Relaxed structures: BaCuP

The amount of Zn in BaCuP was varied, by putting it in place of one Cu atom in cells of 24 and 12 atoms. In each cell the atoms and the lattice relaxed.

BaCuP (P63/mmc), relaxed in PBE (VASP):
{"group": "P6_3/mmc", "cell": {"a": 4.221, "c": 9.276}, "sites": [["Ba", "2a", 0, 0, 0], ["Cu", "2d", "1/3", "2/3", 0.75], ["P", "2c", "1/3", "2/3", 0.25]]}

Zn substituting for Cu in BaCuP (P63/mmc), 12.5% Zn, relaxed in PBE (VASP):
{"group": "P-6m2", "cell": {"a": 8.418, "c": 9.39}, "sites": [["Ba", "2h", "1/3", "2/3", 0.2473], ["Ba", "6n", 0.3368, 0.1684, 0.2447], ["Cu", "1e", "2/3", "1/3", 0], ["Cu", "3j", 0.1666, 0.3333, 0], ["Cu", "3k", 0.5019, 0.0038, 0.5], ["P", "1a", 0, 0, 0], ["P", "1f", "2/3", "1/3", 0.5], ["P", "3j", 0.001, 0.5005, 0], ["P", "3k", 0.1689, 0.3377, 0.5], ["Zn", "1b", 0, 0, 0.5]]}

Zn substituting for Cu in BaCuP (P63/mmc), 25% Zn, relaxed in PBE (VASP):
12
Lattice="4.2048 0 0 -2.1024 3.6415 0 0 0 18.9882" pbc="T T T"
Cu 2.102 1.214 2.303
P 0 2.428 2.286
Ba 0 0 4.542
P 2.102 1.214 7.121
Zn 0 2.428 7.121
Ba 0 0 9.7
Cu 2.102 1.214 11.939
P 0 2.428 11.956
Ba 0 0 14.295
P 2.102 1.214 16.615
Cu 0 2.428 16.615
Ba 0 0 18.935
